Cubic LiAg7 from first principles

LiAg7 was derived from LiPt7 (Fm-3m) by replacing Pt by Ag.

Structure relaxed by LDA in our DFT code. Relaxed separately: the machine-learned potential PET-OMAD-S and PBE (VASP).

Computing times, on virtual CPUs of a shared Intel Xeon (Granite Rapids) server
Method | k-points | One run
LDA (our DFT code) | 9×9×9 | 59 s on 1 CPU
PBE (VASP) | 9×9×9 | not given
LAK (VASP) | 9×9×9 | not given
PET-OMAD-S | n/a | under 1 s on 1 CPU
One run is the wall time to compute the 8-atom cell from scratch, at fixed geometry with those k-points, plus any analysis of its bands, orbitals and charges, which differs between methods.

The density of states is a broadened average over interpolated bands, and can be 20% or more from the value at the Fermi level itself.

The crystal is cubic (Fm-3m). Its primitive cell in extended XYZ format, in Å:
8
Lattice="0 3.9779 3.9779 3.9779 0 3.9779 3.9779 3.9779 0" pbc="T T T"
Li 3.978 3.978 3.978
Ag 0 0 0
Ag 1.989 0 1.989
Ag 0 1.989 1.989
Ag 3.978 1.989 1.989
Ag 1.989 3.978 1.989
Ag 1.989 1.989 0
Ag 1.989 1.989 3.978

Property | Method and value
Formation energy (eV/atom) | LDA gives −0.077, PET-OMAD-S gives −0.065, PBE gives −0.076
Volume per atom (Å³) | LDA gives 15.74, PET-OMAD-S gives 16.34, PBE gives 17.52
Bulk modulus (GPa) | LDA gives 120, PET-OMAD-S gives 101, PBE gives 80
Density of states at E_F (states/eV per atom) | LDA gives 0.28, PBE gives 0.28
Shear modulus (GPa) | LDA gives 40, PET-OMAD-S gives 36, PBE gives 28
Debye temperature from elasticity (K) | LDA gives 266, PET-OMAD-S gives 256, PBE gives 227
Highest phonon at Γ (cm⁻¹) | LDA gives 296, PET-OMAD-S gives 295

It has no band gap in LDA. The tight-binding model GFN1-xTB disagrees on the highest TO phonon at Γ, giving 210 cm⁻¹.

At 0 K, LDA finds no imaginary vibration at the zone centre.